Relaxed structures: In6P3AsSb2

One point defect at a time was put into In6P3AsSb2: Sb-on-P antisite (site 2 of 3); Sb-on-In antisite (site 6 of 6); Sb vacancy (site 2 of 2). The perfect cell has 36 atoms. Its lattice was held, and the atoms relaxed.

In6P3AsSb2 (P3m1), relaxed in PBE (VASP):
{"group": "P3m1", "cell": {"a": 4.396, "c": 21.635}, "sites": [["As", "1b", "1/3", "2/3", 0.9582], ["In", "1a", 0, 0, 0.4945], ["In", "1a", 0, 0, 0.999], ["In", "1b", "1/3", "2/3", 0.3397], ["In", "1b", "1/3", "2/3", 0.8345], ["In", "1c", "2/3", "1/3", 0.1545], ["In", "1c", "2/3", "1/3", 0.6798], ["P", "1a", 0, 0, 0.1188], ["P", "1b", "1/3", "2/3", 0.4587], ["P", "1c", "2/3", "1/3", 0.7986], ["Sb", "1a", 0, 0, 0.6268], ["Sb", "1c", "2/3", "1/3", 0.2869]]}

A neutral Sb-on-P antisite (site 2 of 3) in In6P3AsSb2 (P3m1), 36-atom cell, relaxed in PBE (VASP):
{"group": "P31m", "cell": {"a": 7.615, "c": 21.635}, "sites": [["As", "1a", 0, 0, 0.0418], ["As", "2b", "1/3", "2/3", 0.0417], ["In", "1a", 0, 0, 0.1647], ["In", "1a", 0, 0, 0.6716], ["In", "2b", "1/3", "2/3", 0.165], ["In", "2b", "1/3", "2/3", 0.6603], ["In", "3c", 0, 0.3329, 0.0017], ["In", "3c", 0, 0.3556, 0.5018], ["In", "3c", 0, 0.664, 0.8477], ["In", "3c", 0, 0.667, 0.3181], ["P", "2b", "1/3", "2/3", 0.5411], ["P", "3c", 0, 0.3316, 0.8825], ["P", "3c", 0, 0.6674, 0.1998], ["Sb", "1a", 0, 0, 0.5422], ["Sb", "3c", 0, 0.3351, 0.3706], ["Sb", "3c", 0, 0.6596, 0.7158]]}

A neutral Sb-on-In antisite (site 6 of 6) in In6P3AsSb2 (P3m1), 36-atom cell, relaxed in PBE (VASP):
{"group": "P31m", "cell": {"a": 7.615, "c": 21.635}, "sites": [["As", "1a", 0, 0, 0.043], ["As", "2b", "1/3", "2/3", 0.0412], ["In", "1a", 0, 0, 0.6609], ["In", "2b", "1/3", "2/3", 0.1647], ["In", "2b", "1/3", "2/3", 0.6597], ["In", "3c", 0, 0.3323, 0.5054], ["In", "3c", 0, 0.3349, 0.0009], ["In", "3c", 0, 0.6622, 0.3199], ["In", "3c", 0, 0.6658, 0.8453], ["P", "1a", 0, 0, 0.542], ["P", "2b", "1/3", "2/3", 0.5409], ["P", "3c", 0, 0.3322, 0.8812], ["P", "3c", 0, 0.6449, 0.2014], ["Sb", "1a", 0, 0, 0.1707], ["Sb", "3c", 0, 0.33, 0.373], ["Sb", "3c", 0, 0.6657, 0.713]]}

A neutral Sb vacancy (site 2 of 2) in In6P3AsSb2 (P3m1), 36-atom cell, spin-polarized, relaxed in PBE (VASP):
{"group": "P31m", "cell": {"a": 7.615, "c": 21.635}, "sites": [["As", "3c", 0, 0.6651, 0.0432], ["In", "1a", 0, 0, 0.0032], ["In", "1a", 0, 0, 0.5225], ["In", "2b", "1/3", "2/3", 0.0019], ["In", "2b", "1/3", "2/3", 0.4952], ["In", "3c", 0, 0.2608, 0.3253], ["In", "3c", 0, 0.3331, 0.8456], ["In", "3c", 0, 0.6643, 0.6581], ["In", "3c", 0, 0.6676, 0.1684], ["P", "1a", 0, 0, 0.882], ["P", "2b", "1/3", "2/3", 0.8812], ["P", "3c", 0, 0.33, 0.205], ["P", "3c", 0, 0.6627, 0.5378], ["Sb", "2b", "1/3", "2/3", 0.3636], ["Sb", "3c", 0, 0.3314, 0.7117]]}
